Relaxed structures: ScTi3N4

In ScTi3N4, one Ti atom in 12 was replaced by Mg, Al or In. All runs used one cell of 32 atoms, in which the atoms and the lattice relaxed.

Mg substituting for Ti in ScTi3N4 (Pm-3m), 1 in 12, relaxed in PBE (VASP):
{"group": "I4/mmm", "cell": {"a": 8.638, "c": 8.622}, "sites": [["Mg", "2a", 0, 0, 0], ["N", "4d", 0, 0.5, 0.25], ["N", "4e", 0, 0, 0.2527], ["N", "8f", 0.25, 0.25, 0.25], ["N", "8i", 0, 0.2547, 0], ["N", "8j", 0, 0.2492, 0.5], ["Sc", "8h", 0.249, 0.249, 0], ["Ti", "2b", 0, 0, 0.5], ["Ti", "4c", 0, 0.5, 0], ["Ti", "16n", 0, 0.2511, 0.2508]]}

Al substituting for Ti in ScTi3N4 (Pm-3m), 1 in 12, relaxed in PBE (VASP):
{"group": "I4/mmm", "cell": {"a": 8.61, "c": 8.606}, "sites": [["Al", "2a", 0, 0, 0], ["N", "4d", 0, 0.5, 0.25], ["N", "4e", 0, 0, 0.2427], ["N", "8f", 0.25, 0.25, 0.25], ["N", "8i", 0, 0.2433, 0], ["N", "8j", 0, 0.2504, 0.5], ["Sc", "8h", 0.2492, 0.2492, 0], ["Ti", "2b", 0, 0, 0.5], ["Ti", "4c", 0, 0.5, 0], ["Ti", "16n", 0, 0.2517, 0.2519]]}

In substituting for Ti in ScTi3N4 (Pm-3m), 1 in 12, relaxed in PBE (VASP):
{"group": "I4/mmm", "cell": {"a": 8.693, "c": 8.685}, "sites": [["In", "2a", 0, 0, 0], ["N", "4d", 0, 0.5, 0.25], ["N", "4e", 0, 0, 0.2595], ["N", "8f", 0.25, 0.25, 0.25], ["N", "8i", 0, 0.2593, 0], ["N", "8j", 0, 0.2491, 0.5], ["Sc", "8h", 0.2498, 0.2498, 0], ["Ti", "2b", 0, 0, 0.5], ["Ti", "4c", 0, 0.5, 0], ["Ti", "16n", 0, 0.2569, 0.2551]]}
